Relaxed structures: CuSe

A uniaxial stress strained CuSe along [0001]. Positive strain is tensile. The atoms and the rest of the lattice relaxed, so that the only stress is the imposed one.

CuSe (P63/mmc), +0.8% uniaxial strain along [0001], relaxed in PBEsol (GPAW):
{"group": "P6_3/mmc", "cell": {"a": 3.964, "c": 17.344}, "sites": [["Cu", "2d", "1/3", "2/3", 0.75], ["Cu", "4f", "1/3", "2/3", 0.1084], ["Se", "2c", "1/3", "2/3", 0.25], ["Se", "4e", 0, 0, 0.0696]]}

CuSe (P63/mmc), +1.6% uniaxial strain along [0001], relaxed in PBEsol (GPAW):
{"group": "P6_3/mmc", "cell": {"a": 3.96, "c": 17.482}, "sites": [["Cu", "2d", "1/3", "2/3", 0.75], ["Cu", "4f", "1/3", "2/3", 0.1087], ["Se", "2c", "1/3", "2/3", 0.25], ["Se", "4e", 0, 0, 0.0693]]}

CuSe (P63/mmc), +2.4% uniaxial strain along [0001], relaxed in PBEsol (GPAW):
{"group": "P6_3/mmc", "cell": {"a": 3.956, "c": 17.619}, "sites": [["Cu", "2d", "1/3", "2/3", 0.75], ["Cu", "4f", "1/3", "2/3", 0.1091], ["Se", "2c", "1/3", "2/3", 0.25], ["Se", "4e", 0, 0, 0.0689]]}

CuSe (P63/mmc), +2.4% uniaxial strain along [0001], other dimensions held, relaxed in PBEsol (GPAW):
{"group": "P6_3/mmc", "cell": {"a": 3.968, "c": 17.619}, "sites": [["Cu", "2d", "1/3", "2/3", 0.75], ["Cu", "4f", "1/3", "2/3", 0.1089], ["Se", "2c", "1/3", "2/3", 0.25], ["Se", "4e", 0, 0, 0.069]]}
